Relaxed structures: Zr5Sb3Se

In Zr5Sb3Se, one Sb atom in 12 was replaced by P, As or Bi. All runs used one cell of 36 atoms, in which the atoms and the lattice relaxed.

Zr5Sb3Se (P63/mcm), relaxed in r2SCAN+SOC:
{"group": "P6_3/mcm", "cell": {"a": 8.558, "c": 6.113}, "sites": [["Sb", "6g", 0, 0.3949, 0.75], ["Se", "2b", 0, 0, 0], ["Zr", "4d", "1/3", "2/3", 0], ["Zr", "6g", 0, 0.2625, 0.25]]}

P substituting for Sb in Zr5Sb3Se (P63/mcm), 1 in 12, relaxed in r2SCAN:
{"group": "Amm2", "cell": {"a": 12.201, "b": 14.779, "c": 8.493}, "sites": [["P", "2b", 0.5, 0, 0.6054], ["Sb", "2a", 0, 0, 0.6051], ["Sb", "4c", 0.2488, 0, 0.3949], ["Sb", "4d", 0, 0.1974, 0.198], ["Sb", "4e", 0.5, 0.1975, 0.1939], ["Sb", "8f", 0.2522, 0.1978, 0.8036], ["Se", "4c", 0.1262, 0, 0.9967], ["Se", "4c", 0.377, 0, 0.0066], ["Zr", "2a", 0, 0, 0.2605], ["Zr", "2b", 0.5, 0, 0.2801], ["Zr", "4c", 0.2583, 0, 0.7379], ["Zr", "4d", 0, 0.1308, 0.8681], ["Zr", "4e", 0.5, 0.1251, 0.8536], ["Zr", "8f", 0.126, 0.1664, 0.5014], ["Zr", "8f", 0.2502, 0.1317, 0.1308], ["Zr", "8f", 0.378, 0.1616, 0.5015]]}

P substituting for Sb in Zr5Sb3Se (P63/mcm), 1 in 12, relaxed in PBEsol:
{"group": "Amm2", "cell": {"a": 12.103, "b": 14.595, "c": 8.393}, "sites": [["P", "2b", 0.5, 0, 0.6041], ["Sb", "2a", 0, 0, 0.6047], ["Sb", "4c", 0.2482, 0, 0.3956], ["Sb", "4d", 0, 0.1977, 0.1984], ["Sb", "4e", 0.5, 0.1977, 0.1936], ["Sb", "8f", 0.2524, 0.1981, 0.8032], ["Se", "4c", 0.1263, 0, 0.9965], ["Se", "4c", 0.3773, 0, 0.0077], ["Zr", "2a", 0, 0, 0.2585], ["Zr", "2b", 0.5, 0, 0.2782], ["Zr", "4c", 0.2582, 0, 0.7403], ["Zr", "4d", 0, 0.1298, 0.8693], ["Zr", "4e", 0.5, 0.1241, 0.8544], ["Zr", "8f", 0.1261, 0.1666, 0.5014], ["Zr", "8f", 0.25, 0.1306, 0.1298], ["Zr", "8f", 0.3781, 0.1614, 0.5013]]}

P substituting for Sb in Zr5Sb3Se (P63/mcm), 1 in 12, relaxed in HSE06:
{"group": "Amm2", "cell": {"a": 12.11, "b": 14.707, "c": 8.456}, "sites": [["P", "2b", 0.5, 0, 0.6055], ["Sb", "2a", 0, 0, 0.6045], ["Sb", "4c", 0.2486, 0, 0.3954], ["Sb", "4d", 0, 0.1974, 0.1978], ["Sb", "4e", 0.5, 0.1978, 0.1944], ["Sb", "8f", 0.252, 0.1979, 0.8034], ["Se", "4c", 0.1265, 0, 0.9955], ["Se", "4c", 0.3773, 0, 0.0084], ["Zr", "2a", 0, 0, 0.2592], ["Zr", "2b", 0.5, 0, 0.2801], ["Zr", "4c", 0.2607, 0, 0.7381], ["Zr", "4d", 0, 0.1305, 0.8678], ["Zr", "4e", 0.5, 0.1249, 0.8547], ["Zr", "8f", 0.126, 0.1665, 0.5012], ["Zr", "8f", 0.2499, 0.1314, 0.1306], ["Zr", "8f", 0.3779, 0.1617, 0.5014]]}

As substituting for Sb in Zr5Sb3Se (P63/mcm), 1 in 12, relaxed in r2SCAN:
{"group": "Amm2", "cell": {"a": 12.213, "b": 14.795, "c": 8.511}, "sites": [["As", "2b", 0.5, 0, 0.6051], ["Sb", "2a", 0, 0, 0.6053], ["Sb", "4c", 0.2493, 0, 0.395], ["Sb", "4d", 0, 0.1975, 0.1981], ["Sb", "4e", 0.5, 0.1974, 0.1947], ["Sb", "8f", 0.2517, 0.1977, 0.8033], ["Se", "4c", 0.1256, 0, 0.9985], ["Se", "4c", 0.3763, 0, 0.0033], ["Zr", "2a", 0, 0, 0.2616], ["Zr", "2b", 0.5, 0, 0.2733], ["Zr", "4c", 0.2541, 0, 0.7382], ["Zr", "4d", 0, 0.131, 0.8688], ["Zr", "4e", 0.5, 0.1276, 0.8591], ["Zr", "8f", 0.1257, 0.1665, 0.501], ["Zr", "8f", 0.2502, 0.1315, 0.1309], ["Zr", "8f", 0.377, 0.1634, 0.5007]]}

As substituting for Sb in Zr5Sb3Se (P63/mcm), 1 in 12, relaxed in PBEsol:
{"group": "Amm2", "cell": {"a": 12.113, "b": 14.613, "c": 8.411}, "sites": [["As", "2b", 0.5, 0, 0.6039], ["Sb", "2a", 0, 0, 0.605], ["Sb", "4c", 0.2491, 0, 0.3956], ["Sb", "4d", 0, 0.1978, 0.1984], ["Sb", "4e", 0.5, 0.1976, 0.1947], ["Sb", "8f", 0.2517, 0.198, 0.8029], ["Se", "4c", 0.1257, 0, 0.9985], ["Se", "4c", 0.3764, 0, 0.004], ["Zr", "2a", 0, 0, 0.2598], ["Zr", "2b", 0.5, 0, 0.2712], ["Zr", "4c", 0.2542, 0, 0.7403], ["Zr", "4d", 0, 0.13, 0.8699], ["Zr", "4e", 0.5, 0.1266, 0.8599], ["Zr", "8f", 0.1257, 0.1666, 0.501], ["Zr", "8f", 0.2501, 0.1306, 0.1299], ["Zr", "8f", 0.377, 0.1633, 0.5006]]}

As substituting for Sb in Zr5Sb3Se (P63/mcm), 1 in 12, relaxed in HSE06:
{"group": "Amm2", "cell": {"a": 12.124, "b": 14.721, "c": 8.473}, "sites": [["As", "2b", 0.5, 0, 0.6048], ["Sb", "2a", 0, 0, 0.6049], ["Sb", "4c", 0.2493, 0, 0.3954], ["Sb", "4d", 0, 0.1976, 0.1981], ["Sb", "4e", 0.5, 0.1977, 0.1951], ["Sb", "8f", 0.2516, 0.1978, 0.803], ["Se", "4c", 0.1257, 0, 0.9981], ["Se", "4c", 0.3763, 0, 0.0042], ["Zr", "2a", 0, 0, 0.2608], ["Zr", "2b", 0.5, 0, 0.2728], ["Zr", "4c", 0.255, 0, 0.7386], ["Zr", "4d", 0, 0.1307, 0.8688], ["Zr", "4e", 0.5, 0.1273, 0.8598], ["Zr", "8f", 0.1257, 0.1666, 0.5009], ["Zr", "8f", 0.25, 0.1313, 0.1306], ["Zr", "8f", 0.3769, 0.1635, 0.5006]]}

Bi substituting for Sb in Zr5Sb3Se (P63/mcm), 1 in 12, relaxed in r2SCAN:
{"group": "Amm2", "cell": {"a": 12.253, "b": 14.837, "c": 8.573}, "sites": [["Bi", "2a", 0, 0, 0.6058], ["Sb", "2b", 0.5, 0, 0.6051], ["Sb", "4c", 0.2494, 0, 0.395], ["Sb", "4d", 0, 0.1973, 0.1985], ["Sb", "4e", 0.5, 0.1977, 0.1976], ["Sb", "8f", 0.2505, 0.1973, 0.802], ["Se", "4c", 0.1258, 0, 0.9965], ["Se", "4c", 0.3757, 0, 0.0025], ["Zr", "2a", 0, 0, 0.257], ["Zr", "2b", 0.5, 0, 0.2635], ["Zr", "4c", 0.2556, 0, 0.7378], ["Zr", "4d", 0, 0.1328, 0.8728], ["Zr", "4e", 0.5, 0.1313, 0.8695], ["Zr", "8f", 0.1259, 0.1684, 0.4995], ["Zr", "8f", 0.2501, 0.1311, 0.131], ["Zr", "8f", 0.3753, 0.1667, 0.4995]]}

Bi substituting for Sb in Zr5Sb3Se (P63/mcm), 1 in 12, relaxed in PBEsol:
{"group": "Amm2", "cell": {"a": 12.149, "b": 14.662, "c": 8.472}, "sites": [["Bi", "2a", 0, 0, 0.6051], ["Sb", "2b", 0.5, 0, 0.6047], ["Sb", "4c", 0.2494, 0, 0.3955], ["Sb", "4d", 0, 0.1977, 0.1988], ["Sb", "4e", 0.5, 0.1979, 0.1978], ["Sb", "8f", 0.2506, 0.1975, 0.8018], ["Se", "4c", 0.1258, 0, 0.9963], ["Se", "4c", 0.3757, 0, 0.0026], ["Zr", "2a", 0, 0, 0.255], ["Zr", "2b", 0.5, 0, 0.2617], ["Zr", "4c", 0.2553, 0, 0.7397], ["Zr", "4d", 0, 0.1318, 0.8735], ["Zr", "4e", 0.5, 0.1304, 0.8705], ["Zr", "8f", 0.126, 0.1684, 0.4995], ["Zr", "8f", 0.2498, 0.1301, 0.1302], ["Zr", "8f", 0.3753, 0.1667, 0.4996]]}

Bi substituting for Sb in Zr5Sb3Se (P63/mcm), 1 in 12, relaxed in r2SCAN+SOC:
{"group": "Amm2", "cell": {"a": 12.251, "b": 14.835, "c": 8.572}, "sites": [["Bi", "2b", 0.5, 0, 0.6062], ["Sb", "2a", 0, 0, 0.6051], ["Sb", "4c", 0.2505, 0, 0.3949], ["Sb", "4d", 0, 0.1977, 0.1975], ["Sb", "4e", 0.5, 0.1973, 0.1984], ["Sb", "8f", 0.2496, 0.1972, 0.8021], ["Se", "4c", 0.1243, 0, 0.0025], ["Se", "4c", 0.3742, 0, 0.9965], ["Zr", "2a", 0, 0, 0.2636], ["Zr", "2b", 0.5, 0, 0.2573], ["Zr", "4c", 0.2442, 0, 0.7377], ["Zr", "4d", 0, 0.1313, 0.8694], ["Zr", "4e", 0.5, 0.133, 0.8728], ["Zr", "8f", 0.1247, 0.1667, 0.4995], ["Zr", "8f", 0.2499, 0.1312, 0.131], ["Zr", "8f", 0.3741, 0.1684, 0.4994]]}

Bi substituting for Sb in Zr5Sb3Se (P63/mcm), 1 in 12, relaxed in HSE06:
{"group": "Amm2", "cell": {"a": 12.179, "b": 14.759, "c": 8.528}, "sites": [["Bi", "2a", 0, 0, 0.6053], ["Sb", "2b", 0.5, 0, 0.6047], ["Sb", "4c", 0.2494, 0, 0.3954], ["Sb", "4d", 0, 0.1975, 0.1986], ["Sb", "4e", 0.5, 0.198, 0.1979], ["Sb", "8f", 0.2504, 0.1975, 0.8018], ["Se", "4c", 0.1259, 0, 0.9963], ["Se", "4c", 0.3758, 0, 0.0027], ["Zr", "2a", 0, 0, 0.256], ["Zr", "2b", 0.5, 0, 0.2628], ["Zr", "4c", 0.256, 0, 0.7387], ["Zr", "4d", 0, 0.1323, 0.873], ["Zr", "4e", 0.5, 0.1309, 0.8701], ["Zr", "8f", 0.1259, 0.1684, 0.4994], ["Zr", "8f", 0.2501, 0.1306, 0.1306], ["Zr", "8f", 0.3753, 0.1667, 0.4996]]}
